Crystal record: Lu4TiO4Se4 (C2/m)

The starting structure is that of Gd4TiO4Se4 (C2/m), with Gd replaced by Lu.

How was it computed?
The geometry is from PBE (Quantum ESPRESSO, 80 Ry cutoff) under symmetry constraints. Single-point runs followed with r2SCAN (VASP). Values from the machine-learned potential MACE-MPA-0 follow a separate relaxation.

Computing times, on virtual CPUs of a shared server
Method | k-points | One run
PBE (Quantum ESPRESSO) | 7×7×7 | 9.7 min on 16 CPUs
r2SCAN (VASP) | 7×7×7 | not given
MACE-MPA-0 | n/a | under 1 s on 1 CPU
One run is the wall time to compute the 13-atom cell from scratch, at fixed geometry with those k-points, plus any analysis of its bands, orbitals and charges, which differs between methods.

PBE (Quantum ESPRESSO): With a pseudopotential that has Lu's f shell in the core, Lu's bonds to O and F come out up to 2% shorter than in all-electron runs with the same functional, and volumes up to 6% smaller.

What does the calculation predict?
Method | Band gap (eV) | Formation energy (eV/atom) | Volume per atom (Å³) | Bulk modulus (GPa)
PBE | 0.11 | −2.672 | 18.06 | n/a
MACE-MPA-0 | n/a | −2.744 | 18.29 | 80
r2SCAN | 0.30 | n/a | n/a | n/a

What is known of its stability?
At 0 K, MACE-MPA-0 finds no imaginary vibration in a supercell of 26 atoms.

Where are the atoms?
{"space_group": "C2/m (No. 12)", "abc_angstrom": [15.397, 3.637, 9.484], "angles": [90, 117.86, 90], "sites": [["O", "4i", 0.3166, 0, 0.5884], ["O", "4i", 0.0527, 0, 0.2285], ["Ti", "2a", 0, 0, 0], ["Se", "4i", 0.1168, 0, 0.6346], ["Se", "4i", 0.6266, 0, 0.0179], ["Lu", "4i", 0.5279, 0, 0.3342], ["Lu", "4i", 0.2213, 0, 0.3318]]}

Ti has 2 O at 1.93 and 4 Se at 2.61 Å.